Tetragonal InCuAsO4 from first principles

InCuAsO4 was built from AgCuAsO4 (I-4) by replacing Ag by In.

We optimised the atoms and lattice with plane-wave r2SCAN in our DFT code, keeping the symmetry.

Computing times, on virtual CPUs of a shared Intel Xeon server
Method | k-points | One run
r2SCAN (our DFT code) | 10×10×10 | 3.5 min on 1 CPU
r2SCAN (our DFT code, second run) | 10×10×10 | 2.5 min on 1 CPU
MGGAC (VASP) | 10×10×10 | not given
One run is the wall time to compute the 7-atom cell from scratch, at fixed geometry with those k-points, plus any analysis of its bands, orbitals and charges, which differs between methods.

A machine-learned potential finds that this structure, once disturbed, distorts and gains at least 54 meV per atom. The density of states is a broadened average over interpolated bands, and can be 20% or more from the value at the Fermi level itself. A review of the runs doubts the band gap from r2SCAN (our DFT code), r2SCAN (our DFT code, second run), MGGAC (VASP) and HSE06 (our DFT code), as a missing or small moment may come from starting with too little spin, or none.

The crystal is tetragonal (I-4). Its primitive cell in POSCAR format:
InCuAsO4
1.0
-2.9019 2.9327 -2.9019
2.9019 2.9327 2.9019
2.9019 -2.9327 -2.9019
O Cu As In
4 1 1 1
Direct
0.8996 0.4318 0.1551
0.2555 0.1004 0.5322
0.2767 0.7445 0.8449
0.5682 0.7233 0.4678
0.5 0.5 0
0.25 0.75 0.5
0 0 0

At 0 K, r2SCAN finds no imaginary vibration at the zone centre.

Property | r2SCAN
Formation energy (eV/atom) | −1.042
Volume per atom (Å³) | 14.11
Density of states at E_F (states/eV per atom) | 0.23
Highest phonon at Γ (cm⁻¹) | 744

It has no band gap in r2SCAN, and the states at the Fermi level are mainly In s and O p. GAM in the program VASP has no result, as it relaxes the parent to another structure. The hybrid HSE06 in our DFT code has no result, as it relaxes the crystal to another structure.